Computed properties of V2TaMoO8 (Cmmm)

This crystal was modelled from V2NbMoO8 (Cmmm; itself made from VO2 by substitution) by replacing Nb by Ta.

Structure relaxed by PBE in the program VASP. Also run on that structure: MS2 (VASP) and all-electron LDA (FLEUR). Relaxed separately: the machine-learned potential SevenNet-0.

Computing times, on virtual CPUs of a shared server
Method | k-points | One run
PBE (VASP) | 7×7×6 | not given
LDA (FLEUR) | 7×7×6 | 18 min on 8 CPUs
MS2 (VASP) | 7×7×6 | not given
SevenNet-0 | n/a | under 1 s on 1 CPU
One run is the wall time to compute the 12-atom cell from scratch, at fixed geometry with those k-points, plus any analysis of its bands, orbitals and charges, which differs between methods.

A machine-learned potential finds that this structure, once disturbed, distorts and gains at least 6 meV per atom. The density of states is a broadened average over interpolated bands, and can be 20% or more from the value at the Fermi level itself. PBE often misses the gap of magnetic compounds like this one. The spins were started parallel, and another order may lie lower.

Property | Method and value
Formation energy (eV/atom) | PBE gives −2.355
Spin moment per atom (μB) | PBE gives 0.39, MS2 gives 0.42, LDA gives 0.34
Volume per atom (Å³) | PBE gives 10.98, SevenNet-0 gives 11.33
Bulk modulus (GPa) | SevenNet-0 gives 184
Density of states within 0.4 eV of E_F (states/eV per atom) | PBE gives 0.48, MS2 gives 0.23, LDA gives 0.62

It has no band gap in PBE, and the states at the Fermi level are mainly V d.

At 0 K, SevenNet-0 finds it unstable, with imaginary vibration at the zone centre (down to 434i cm⁻¹).

The crystal is orthorhombic, Cmmm (No. 65), with a = 6.606 Å, b = 6.721 Å, c = 5.935 Å. Its sites are O 4g (0.298, 0, 0), 8n (0, 0.204, 0.251), 4h (0.304, 0, 1/2); V 4l (0, 1/2, 0.242); Ta 2d (0, 0, 1/2); Mo 2a (0, 0, 0).